Relaxed structures: NbW2S6

One point defect at a time was put into a sheet of NbW2S6: S vacancy (next to 1 Nb and 2 W); S vacancy (next to 2 Nb and 1 W); S-on-W antisite (site 1 of 2). The perfect cell has 27 atoms. Its lattice was held, and the atoms relaxed.

A neutral S vacancy (next to 1 Nb and 2 W) in a sheet of NbW2S6, 27-atom cell, relaxed in r2SCAN:
26
Lattice="-1.8393 9.5738 0 -7.3826 -6.3819 0 0 0 16.1715" pbc="T T F"
S -4.327 -2.5 6.512
S -4.945 0.718 6.512
S -6.762 -4.628 6.551
S -7.356 -1.413 6.554
S -7.996 1.793 6.551
S -2.403 2.825 6.552
S -5.569 3.894 6.574
S -3.025 6.06 6.552
W -6.137 -2.852 8.074
Nb -3.859 -0.741 8.108
W -6.757 0.375 8.074
W -1.136 1.559 8.139
Nb -4.28 2.463 8.117
W -7.413 3.54 8.117
W -1.811 4.616 8.075
Nb -4.902 5.7 8.117
W -2.317 7.704 8.139
S -1.817 -0.349 9.198
S -7.353 -1.413 9.597
S -6.734 -4.563 9.671
S -4.377 -2.494 9.687
S -4.989 0.695 9.687
S -7.945 1.743 9.671
S -2.38 2.896 9.671
S -5.569 3.894 9.658
S -2.977 6.002 9.671

A neutral S vacancy (next to 1 Nb and 2 W) in a sheet of NbW2S6, 27-atom cell, relaxed in PBEsol:
26
Lattice="-1.8175 9.4607 0 -7.2966 -6.3067 0 0 0 16.1715" pbc="T T F"
S -6.702 -4.591 6.549
S -4.264 -2.451 6.515
S -7.282 -1.399 6.522
S -4.868 0.697 6.515
S -7.927 1.781 6.549
S -5.502 3.848 6.547
S -2.363 2.757 6.56
S -2.991 6.025 6.56
W -6.076 -2.806 8.053
Nb -3.679 -0.707 8.092
W -6.683 0.355 8.053
W -1.154 1.422 8.139
Nb -4.246 2.443 8.106
W -7.314 3.5 8.102
W -1.786 4.562 8.067
Nb -4.856 5.619 8.106
W -2.362 7.712 8.139
S -1.787 -0.343 9.544
S -6.664 -4.518 9.645
S -4.31 -2.442 9.642
S -7.272 -1.397 9.589
S -4.908 0.671 9.642
S -7.864 1.728 9.645
S -2.355 2.832 9.645
S -2.956 5.958 9.645
S -5.508 3.847 9.656

A neutral S vacancy (next to 2 Nb and 1 W) in a sheet of NbW2S6, 27-atom cell, relaxed in r2SCAN:
26
Lattice="-1.8393 9.5738 0 -7.3826 -6.3819 0 0 0 16.1715" pbc="T T F"
S -4.945 0.625 6.522
S -2.388 2.85 6.534
S -5.587 3.97 6.522
S -6.683 -4.549 6.575
S -7.28 -1.442 6.575
S -1.822 -0.367 6.552
S -7.972 1.778 6.562
S -3.054 6.048 6.552
Nb -4.34 2.475 8.035
Nb -3.722 -0.781 8.095
W -6.748 0.337 8.093
W -1.173 1.432 8.062
W -7.369 3.569 8.093
W -1.785 4.618 8.062
Nb -4.972 5.729 8.095
W -2.435 7.805 8.084
W -6.123 -2.831 8.167
S -6.763 -4.601 9.647
S -7.373 -1.424 9.647
S -1.815 -0.332 9.609
S -4.926 0.693 9.633
S -7.978 1.776 9.608
S -2.412 2.846 9.57
S -5.545 3.914 9.633
S -3.035 6.019 9.609
S -4.342 -2.489 9.716

A neutral S vacancy (next to 2 Nb and 1 W) in a sheet of NbW2S6, 27-atom cell, relaxed in PBEsol:
26
Lattice="-1.8175 9.4607 0 -7.2966 -6.3067 0 0 0 16.1715" pbc="T T F"
S -1.804 -0.367 6.546
S -4.886 0.619 6.519
S -2.36 2.817 6.527
S -5.52 3.921 6.519
S -3.023 5.98 6.546
S -6.609 -4.496 6.566
S -7.199 -1.426 6.566
S -7.876 1.757 6.557
Nb -4.281 2.447 8.031
Nb -3.673 -0.758 8.097
W -6.669 0.332 8.095
W -1.166 1.411 8.06
W -7.283 3.528 8.095
W -1.772 4.565 8.06
Nb -4.904 5.65 8.097
W -2.403 7.713 8.09
W -6.057 -2.799 8.165
S -1.797 -0.329 9.617
S -4.863 0.689 9.636
S -7.88 1.756 9.62
S -2.384 2.812 9.576
S -5.473 3.865 9.636
S -3.003 5.947 9.617
S -6.689 -4.547 9.653
S -4.286 -2.458 9.707
S -7.292 -1.409 9.653

A neutral S-on-W antisite (site 1 of 2) in a sheet of NbW2S6, 27-atom cell, relaxed in r2SCAN:
27
Lattice="-1.8393 9.5738 0 -7.3826 -6.3819 0 0 0 16.1715" pbc="T T F"
S -4.361 -2.492 6.491
S -1.792 -0.239 6.541
S -4.896 0.699 6.512
S -7.794 1.812 6.522
S -2.41 2.846 6.518
S -5.514 3.919 6.512
S -2.979 5.941 6.541
S -6.735 -4.635 6.572
S -7.36 -1.382 6.572
W -6.149 -2.836 8.088
Nb -3.708 -0.735 8.088
W -6.679 0.432 8.088
W -1.218 1.491 8.088
Nb -4.283 2.486 8.088
W -7.27 3.507 8.088
W -1.805 4.547 8.088
Nb -4.943 5.691 8.088
S -3.19 7.66 8.088
S -6.735 -4.635 9.604
S -7.36 -1.382 9.604
S -1.792 -0.239 9.635
S -2.979 5.941 9.635
S -4.361 -2.492 9.685
S -4.896 0.699 9.664
S -7.794 1.812 9.654
S -2.41 2.846 9.658
S -5.514 3.919 9.664

A neutral S-on-W antisite (site 1 of 2) in a sheet of NbW2S6, 27-atom cell, relaxed in PBEsol:
27
Lattice="-1.8175 9.4607 0 -7.2966 -6.3067 0 0 0 16.1715" pbc="T T F"
S -4.301 -2.461 6.48
S -1.766 -0.242 6.543
S -4.841 0.695 6.497
S -7.736 1.784 6.545
S -2.39 2.811 6.51
S -5.45 3.867 6.497
S -2.942 5.877 6.543
S -6.65 -4.573 6.559
S -7.266 -1.37 6.559
W -6.07 -2.801 8.088
Nb -3.666 -0.725 8.088
W -6.598 0.406 8.088
W -1.194 1.473 8.088
Nb -4.232 2.457 8.088
W -7.189 3.485 8.088
W -1.775 4.496 8.088
Nb -4.885 5.622 8.088
S -3.149 7.57 8.088
S -6.65 -4.573 9.617
S -7.266 -1.37 9.617
S -1.766 -0.242 9.633
S -7.736 1.784 9.631
S -2.942 5.877 9.633
S -4.301 -2.461 9.696
S -4.841 0.695 9.679
S -2.39 2.811 9.666
S -5.45 3.867 9.679
